Computed properties of TiTa2NbN4 (P2/m)

TiTa2NbN4 was modelled from ZrTa2NbN4 (P2/m; itself made from NbN by substitution) by replacing Zr by Ti.

The geometry is from PBEsol (GPAW, 850 eV cutoff) under symmetry constraints. Values from the machine-learned potential MACE-MPA-0 follow a separate relaxation.

Computing times, on virtual CPUs of a shared server
Method | k-points | One run
PBEsol (GPAW) | 8×13×8 | 3.5 min on 8 CPUs
r2SCAN+rVV10 (VASP) | 8×13×8 | not given
MACE-MPA-0 | n/a | under 1 s on 1 CPU
One run is the wall time to compute the 8-atom cell from scratch, at fixed geometry with those k-points, plus any analysis of its bands, orbitals and charges, which differs between methods.

A machine-learned potential finds that this structure, once disturbed, distorts and gains at least 42 meV per atom. The density of states is a broadened average over interpolated bands, and can be 20% or more from the value at the Fermi level itself.

The crystal is monoclinic (P2/m). Its primitive cell in extended XYZ format, in Å:
8
Lattice="5.3017 0 0 0 3.0656 0 -1.767 0 5.0286" pbc="T T T"
N 2.662 0 3.735
N -0.009 1.533 3.73
N 0.872 0 1.293
N 3.543 1.533 1.299
Ti -0.883 0 2.514
Nb 0 1.533 0
Ta 2.651 0 0
Ta 1.767 1.533 2.514

Formation energy (eV/atom): PBEsol gives −1.325, MACE-MPA-0 gives −1.167
Volume per atom (Å³): PBEsol gives 10.22, MACE-MPA-0 gives 10.56
Bulk modulus (GPa): MACE-MPA-0 gives 298
Density of states at E_F (states/eV per atom): PBEsol gives 0.43

It has no band gap in PBEsol, and the states at the Fermi level are mainly Ta d, Ti d and Nb d.

At 0 K, MACE-MPA-0 finds it unstable, with imaginary vibration at the zone centre (down to 115i cm⁻¹).